Relaxed structures: TaNbC2

The amount of P in TaNbC2 was varied, by putting it in place of one C atom (site 3 of 8) in cells of 48 and 16 atoms. In each cell the atoms and the lattice relaxed.

TaNbC2 (R3m), relaxed in r2SCAN:
{"group": "R3m", "cell": {"a": 3.162, "c": 62.0}, "sites": [["C", "3a", 0, 0, 0.0624], ["C", "3a", 0, 0, 0.1875], ["C", "3a", 0, 0, 0.313], ["C", "3a", 0, 0, 0.4369], ["C", "3a", 0, 0, 0.563], ["C", "3a", 0, 0, 0.6875], ["C", "3a", 0, 0, 0.8124], ["C", "3a", 0, 0, 0.9373], ["Nb", "3a", 0, 0, 0.1249], ["Nb", "3a", 0, 0, 0.5], ["Nb", "3a", 0, 0, 0.6251], ["Nb", "3a", 0, 0, 0.875], ["Ta", "3a", 0, 0, 0], ["Ta", "3a", 0, 0, 0.2501], ["Ta", "3a", 0, 0, 0.375], ["Ta", "3a", 0, 0, 0.7499]]}

TaNbC2 (R3m), relaxed in PBEsol:
{"group": "R3m", "cell": {"a": 3.143, "c": 61.609}, "sites": [["C", "3a", 0, 0, 0.0625], ["C", "3a", 0, 0, 0.1875], ["C", "3a", 0, 0, 0.3129], ["C", "3a", 0, 0, 0.4371], ["C", "3a", 0, 0, 0.5628], ["C", "3a", 0, 0, 0.6875], ["C", "3a", 0, 0, 0.8125], ["C", "3a", 0, 0, 0.9373], ["Nb", "3a", 0, 0, 0.1249], ["Nb", "3a", 0, 0, 0.5], ["Nb", "3a", 0, 0, 0.6251], ["Nb", "3a", 0, 0, 0.875], ["Ta", "3a", 0, 0, 0.2501], ["Ta", "3a", 0, 0, 0.375], ["Ta", "3a", 0, 0, 0.7499], ["Ta", "3a", 0, 0, 0]]}

TaNbC2 (R3m), relaxed in r2SCAN+SOC:
{"group": "R3m", "cell": {"a": 3.161, "c": 61.99}, "sites": [["C", "3a", 0, 0, 0.0628], ["C", "3a", 0, 0, 0.1876], ["C", "3a", 0, 0, 0.3125], ["C", "3a", 0, 0, 0.437], ["C", "3a", 0, 0, 0.5631], ["C", "3a", 0, 0, 0.687], ["C", "3a", 0, 0, 0.8125], ["C", "3a", 0, 0, 0.9376], ["Nb", "3a", 0, 0, 0.125], ["Nb", "3a", 0, 0, 0.3748], ["Nb", "3a", 0, 0, 0.5], ["Nb", "3a", 0, 0, 0.8752], ["Ta", "3a", 0, 0, 0.2501], ["Ta", "3a", 0, 0, 0.625], ["Ta", "3a", 0, 0, 0.7498], ["Ta", "3a", 0, 0, 0]]}

TaNbC2 (R3m), relaxed in HSE06:
{"group": "R3m", "cell": {"a": 3.146, "c": 61.74}, "sites": [["C", "3a", 0, 0, 0.0625], ["C", "3a", 0, 0, 0.1874], ["C", "3a", 0, 0, 0.3128], ["C", "3a", 0, 0, 0.4372], ["C", "3a", 0, 0, 0.5628], ["C", "3a", 0, 0, 0.6875], ["C", "3a", 0, 0, 0.8125], ["C", "3a", 0, 0, 0.9373], ["Nb", "3a", 0, 0, 0.125], ["Nb", "3a", 0, 0, 0.5], ["Nb", "3a", 0, 0, 0.625], ["Nb", "3a", 0, 0, 0.8749], ["Ta", "3a", 0, 0, 0.2501], ["Ta", "3a", 0, 0, 0.375], ["Ta", "3a", 0, 0, 0.75], ["Ta", "3a", 0, 0, 0.9999]]}

TaNbC2 (R3m), relaxed in HISS:
{"group": "R3m", "cell": {"a": 3.136, "c": 61.57}, "sites": [["C", "3a", 0, 0, 0.0627], ["C", "3a", 0, 0, 0.1875], ["C", "3a", 0, 0, 0.3125], ["C", "3a", 0, 0, 0.4372], ["C", "3a", 0, 0, 0.5628], ["C", "3a", 0, 0, 0.6872], ["C", "3a", 0, 0, 0.8126], ["C", "3a", 0, 0, 0.9375], ["Nb", "3a", 0, 0, 0.1251], ["Nb", "3a", 0, 0, 0.3749], ["Nb", "3a", 0, 0, 0.5], ["Nb", "3a", 0, 0, 0.875], ["Ta", "3a", 0, 0, 0.0001], ["Ta", "3a", 0, 0, 0.25], ["Ta", "3a", 0, 0, 0.625], ["Ta", "3a", 0, 0, 0.7499]]}

P substituting for C (site 3 of 8) in TaNbC2 (R3m), 4.17% P, relaxed in r2SCAN:
48
Lattice="-0.0004 5.5116 -0.0001 4.7726 2.7555 -0.0003 -1.59 -0.918 -20.8062" pbc="T T T"
C 1.588 2.754 -19.565
C 0.003 5.511 -19.564
C 3.182 5.515 -19.564
Ta -0.001 3.674 -18.284
Ta 1.59 6.429 -18.285
Ta 3.182 3.675 -18.216
C -0.032 1.819 -16.993
C 3.181 1.876 -16.993
C 1.624 4.573 -16.993
Ta 1.467 2.684 -15.749
Ta 0.125 5.44 -15.748
Ta 3.182 5.656 -15.749
C 1.591 0.919 -14.353
C 0.001 3.675 -14.353
P 3.182 3.674 -14.309
Nb 0.155 1.927 -12.887
Nb 1.436 4.682 -12.887
Nb 3.181 7.17 -12.887
C -0.031 0.019 -11.63
C 1.623 2.774 -11.63
C 3.182 5.475 -11.63
Nb 3.182 3.674 -10.43
Nb 1.593 0.92 -10.295
Nb 0.002 3.676 -10.295
C 0.005 1.84 -9.044
C 1.587 4.595 -9.045
C 3.182 7.344 -9.045
Nb -0.019 0.011 -7.754
Nb 1.61 2.767 -7.753
Nb 3.181 5.49 -7.754
C 1.59 0.92 -6.445
C 0 3.673 -6.445
C 3.183 3.675 -6.437
Ta -0.001 1.836 -5.182
Ta 3.183 1.839 -5.184
Ta 1.593 4.593 -5.184
C 0 0.001 -3.916
C 1.59 2.756 -3.915
C 3.182 5.511 -3.916
Nb -0.001 3.678 -2.597
Nb 3.18 3.673 -2.594
Nb 1.593 6.428 -2.597
C -0.001 1.837 -1.297
C 3.181 1.839 -1.296
C 1.592 4.592 -1.296
Ta 0.001 0.006 -0.054
Ta 1.585 2.752 -0.055
Ta 3.188 5.51 -0.054

P substituting for C (site 3 of 8) in TaNbC2 (R3m), 4.17% P, relaxed in PBEsol:
48
Lattice="-0.0003 5.4765 -0.0002 4.7423 2.7379 -0.0004 -1.5794 -0.9119 -20.6743" pbc="T T T"
C 1.58 2.738 -19.442
C 0.003 5.476 -19.441
C 3.163 5.479 -19.441
Ta 0 3.652 -18.161
Ta 1.581 6.389 -18.162
Ta 3.162 3.651 -18.115
C -0.033 1.807 -16.881
C 3.162 1.866 -16.881
C 1.616 4.544 -16.881
Ta 1.465 2.671 -15.643
Ta 0.119 5.409 -15.643
Ta 3.163 5.613 -15.643
C 1.582 0.913 -14.246
C 0.001 3.652 -14.246
P 3.162 3.651 -14.21
Nb 0.136 1.904 -12.798
Nb 1.445 4.642 -12.798
Nb 3.161 7.145 -12.798
C -0.034 0.021 -11.552
C 1.615 2.758 -11.552
C 3.162 5.437 -11.552
Nb 0.001 3.653 -10.255
Nb 3.162 3.651 -10.328
Nb 1.583 6.39 -10.255
C 0.004 1.828 -8.988
C 1.578 4.565 -8.989
C 3.162 7.299 -8.989
Nb -0.007 0.002 -7.704
Nb 1.588 2.743 -7.703
Nb 3.16 5.469 -7.704
C 1.58 0.914 -6.413
C 0 3.65 -6.413
C 3.163 3.652 -6.411
Ta 0.002 1.826 -5.156
Ta 1.58 4.565 -5.156
Ta 3.162 7.301 -5.156
C 0 0.001 -3.889
C 1.581 2.738 -3.889
C 3.162 5.475 -3.89
Nb 3.16 3.65 -2.584
Nb 0 3.652 -2.585
Nb 1.581 6.389 -2.585
C -0.002 1.825 -1.299
C 3.162 1.827 -1.298
C 1.582 4.563 -1.298
Ta 0.001 0.004 -0.054
Ta 1.577 2.736 -0.054
Ta 3.165 5.475 -0.055

P substituting for C (site 3 of 8) in TaNbC2 (R3m), 4.17% P, relaxed in r2SCAN+SOC:
48
Lattice="-0.0004 5.5105 -0.0001 4.7716 2.7549 -0.0002 -1.5898 -0.9179 -20.8052" pbc="T T T"
C 1.588 2.754 -19.564
C 0.003 5.51 -19.563
C 3.182 5.513 -19.563
Ta -0.002 3.674 -18.284
Ta 1.59 6.427 -18.285
Ta 3.181 3.674 -18.214
C -0.033 1.818 -16.993
C 3.18 1.876 -16.993
C 1.624 4.572 -16.993
Ta 1.465 2.683 -15.75
Ta 0.126 5.438 -15.749
Ta 3.182 5.656 -15.749
C 1.591 0.919 -14.354
C 0 3.674 -14.354
P 3.181 3.674 -14.311
Nb 0.155 1.926 -12.887
Nb 1.435 4.681 -12.888
Nb 3.181 7.168 -12.888
C -0.031 0.019 -11.63
C 1.622 2.773 -11.63
C 3.181 5.474 -11.63
Nb 3.181 3.673 -10.43
Nb 0.001 3.675 -10.295
Nb 1.593 6.429 -10.295
C 0.005 1.84 -9.043
C 1.587 4.594 -9.044
C 3.181 7.343 -9.044
Nb -0.018 0.009 -7.753
Nb 1.609 2.766 -7.752
Nb 3.18 5.49 -7.753
C 1.59 0.919 -6.443
C 0 3.673 -6.443
C 3.183 3.674 -6.436
Ta -0.001 1.837 -5.181
Ta 3.182 1.838 -5.182
Ta 1.592 4.592 -5.182
C 0 0.001 -3.915
C 1.59 2.755 -3.915
C 3.182 5.51 -3.916
Nb -0.001 3.675 -2.596
Nb 3.179 3.672 -2.593
Nb 1.592 6.428 -2.597
C -0.001 1.836 -1.296
C 3.181 1.838 -1.295
C 1.592 4.591 -1.295
Ta 0.002 0.007 -0.053
Ta 1.584 2.751 -0.053
Ta 3.188 5.508 -0.053

P substituting for C (site 3 of 8) in TaNbC2 (R3m), 4.17% P, relaxed in HSE06:
48
Lattice="-0.0004 5.4871 -0.0001 4.7514 2.7432 -0.0003 -1.5829 -0.9139 -20.7072" pbc="T T T"
C 1.582 2.742 -19.475
C 0.002 5.487 -19.473
C 3.168 5.49 -19.473
Ta -0.003 3.658 -18.195
Ta 1.582 6.4 -18.196
Ta 3.169 3.659 -18.13
C -0.03 1.812 -16.906
C 3.167 1.866 -16.906
C 1.615 4.553 -16.906
Ta 1.464 2.674 -15.666
Ta 0.122 5.419 -15.663
Ta 3.17 5.627 -15.663
C 1.585 0.916 -14.271
C 0.002 3.658 -14.271
P 3.167 3.658 -14.22
Nb 0.161 1.922 -12.82
Nb 1.422 4.666 -12.82
Nb 3.167 7.129 -12.82
C -0.031 0.018 -11.57
C 1.615 2.762 -11.57
C 3.168 5.451 -11.57
Nb 3.168 3.658 -10.385
Nb 1.586 0.916 -10.237
Nb 0.002 3.659 -10.237
C 0.005 1.832 -9.004
C 1.58 4.575 -9.004
C 3.167 7.312 -9.004
Nb -0.025 0.013 -7.724
Nb 1.608 2.757 -7.722
Nb 3.166 5.459 -7.725
C 1.583 0.915 -6.425
C 0 3.657 -6.425
C 3.169 3.659 -6.416
Ta -0.003 1.827 -5.162
Ta 3.17 1.833 -5.163
Ta 1.589 4.572 -5.163
C 0 0.001 -3.897
C 1.583 2.743 -3.897
C 3.168 5.486 -3.897
Nb -0.002 3.66 -2.592
Nb 3.167 3.657 -2.584
Nb 1.584 6.399 -2.592
C -0.001 1.828 -1.303
C 3.167 1.83 -1.301
C 1.585 4.571 -1.301
Ta 0.003 0.006 -0.058
Ta 1.576 2.739 -0.059
Ta 3.174 5.486 -0.058

P substituting for C (site 3 of 8) in TaNbC2 (R3m), 4.17% P, relaxed in HISS:
48
Lattice="-0.0003 5.4709 -0.0001 4.7374 2.7351 -0.0002 -1.5784 -0.9113 -20.6449" pbc="T T T"
C 1.577 2.734 -19.415
C 0.002 5.471 -19.413
C 3.159 5.473 -19.413
Ta -0.004 3.647 -18.144
Ta 3.161 3.649 -18.074
Ta 1.576 6.38 -18.144
C -0.028 1.807 -16.854
C 3.157 1.858 -16.854
C 1.609 4.541 -16.854
Ta 1.458 2.665 -15.616
Ta 0.125 5.404 -15.61
Ta 3.162 5.613 -15.611
C 1.581 0.914 -14.233
C 0.002 3.648 -14.233
P 3.158 3.647 -14.178
Nb 0.167 1.92 -12.788
Nb 1.41 4.657 -12.788
Nb 3.158 7.099 -12.788
C -0.029 0.017 -11.538
C 1.608 2.752 -11.538
C 3.158 5.437 -11.538
Nb 3.158 3.647 -10.368
Nb 0 3.649 -10.193
Nb 1.581 6.382 -10.193
C 0.004 1.826 -8.977
C 1.576 4.56 -8.978
C 3.158 7.291 -8.978
Nb -0.033 0.018 -7.706
Nb 1.614 2.755 -7.706
Nb 3.157 5.433 -7.707
C 1.578 0.912 -6.405
C 0 3.646 -6.405
C 3.159 3.648 -6.392
Ta -0.007 1.82 -5.144
Ta 3.16 1.832 -5.143
Ta 1.587 4.556 -5.143
C 0 0.001 -3.885
C 1.578 2.735 -3.885
C 3.159 5.47 -3.886
Nb -0.002 3.648 -2.589
Nb 3.156 3.646 -2.571
Nb 1.578 6.381 -2.589
C -0.001 1.823 -1.297
C 3.158 1.824 -1.295
C 1.579 4.558 -1.295
Ta 0.005 0.006 -0.055
Ta 1.57 2.73 -0.057
Ta 3.166 5.472 -0.055

P substituting for C (site 3 of 8) in TaNbC2 (R3m), 12.5% P, relaxed in r2SCAN:
16
Lattice="1.5911 2.7559 0 -1.5911 2.7559 0 0 -1.8372 21.526" pbc="T T T"
C 0 3.674 1.109
Ta 0 1.837 2.435
C 0 0 3.686
Ta 0 3.674 4.846
P 0 1.837 6.679
Nb 0 0 8.594
C 0 3.674 9.746
Nb 0 1.837 11.019
C 0 0 12.346
Nb 0 3.674 13.66
C 0 1.837 14.943
Ta 0 0 16.198
C 0 3.674 17.478
Nb 0 1.837 18.807
C 0 0 20.098
Ta 0 3.674 21.326

P substituting for C (site 3 of 8) in TaNbC2 (R3m), 12.5% P, relaxed in PBEsol:
16
Lattice="1.5792 2.7352 0 -1.5792 2.7352 0 0 -1.8234 21.4514" pbc="T T T"
C 0 3.647 1.096
Ta 0 1.823 2.411
C 0 0 3.663
Ta 0 3.647 4.823
P 0 1.823 6.673
Nb 0 0 8.577
C 0 3.647 9.731
Nb 0 1.823 10.997
C 0 0 12.311
Nb 0 3.647 13.616
C 0 1.823 14.887
Ta 0 0 16.142
C 0 3.647 17.419
Nb 0 1.823 18.732
C 0 0 20.015
Ta 0 3.647 21.245

P substituting for C (site 3 of 8) in TaNbC2 (R3m), 12.5% P, relaxed in r2SCAN+SOC:
16
Lattice="1.5906 2.7551 0 -1.5906 2.7551 0 0 -1.8367 21.5271" pbc="T T T"
C 0 3.673 1.108
Ta 0 1.837 2.435
C 0 0 3.684
Ta 0 3.673 4.844
P 0 1.837 6.679
Nb 0 0 8.593
C 0 3.673 9.746
Nb 0 1.837 11.02
C 0 0 12.347
Nb 0 3.673 13.662
C 0 1.837 14.945
Ta 0 0 16.2
C 0 3.673 17.479
Nb 0 1.837 18.808
C 0 0 20.101
Ta 0 3.673 21.328

P substituting for C (site 3 of 8) in TaNbC2 (R3m), 12.5% P, relaxed in HSE06:
16
Lattice="1.5824 2.7407 0 -1.5824 2.7407 0 0 -1.8272 21.4592" pbc="T T T"
C 0 3.654 1.103
Ta 0 1.827 2.43
C 0 0 3.677
Ta 0 3.654 4.843
P 0 1.827 6.673
Nb 0 0 8.577
C 0 3.654 9.728
Nb 0 1.827 10.985
C 0 0 12.307
Nb 0 3.654 13.618
C 0 1.827 14.886
Ta 0 0 16.14
C 0 3.654 17.424
Nb 0 1.827 18.744
C 0 0 20.02
Ta 0 3.654 21.247

P substituting for C (site 3 of 8) in TaNbC2 (R3m), 12.5% P, relaxed in HISS:
16
Lattice="1.5781 2.7333 0 -1.5781 2.7333 0 0 -1.8222 21.3786" pbc="T T T"
C 0 3.644 1.101
Ta 0 1.822 2.426
C 0 0 3.666
Ta 0 3.644 4.831
P 0 1.822 6.644
Nb 0 0 8.54
C 0 3.644 9.687
Nb 0 1.822 10.939
C 0 0 12.26
Nb 0 3.644 13.562
C 0 1.822 14.83
Ta 0 0 16.081
C 0 3.644 17.358
Nb 0 1.822 18.674
C 0 0 19.948
Ta 0 3.644 21.171
